Relaxed structures: ScTaRuFe

Superlattices of ScTaRuFe and ScNbRuFe were built with (110) interfaces. Each has n planes of Ta and then n of Nb, and n was varied. Each stands free: its atoms and lattice relaxed, so the two kinds of layer share one in-plane lattice. The two pure crystals are given unstrained, in the same structure.

ScTaRuFe (P4mm), relaxed in PBEsol (Quantum ESPRESSO):
{"group": "P4mm", "cell": {"a": 3.089, "c": 6.242}, "sites": [["Fe", "1b", 0.5, 0.5, 0.2663], ["Ru", "1b", 0.5, 0.5, 0.7381], ["Sc", "1a", 0, 0, 0.0046], ["Ta", "1a", 0, 0, 0.4911]]}
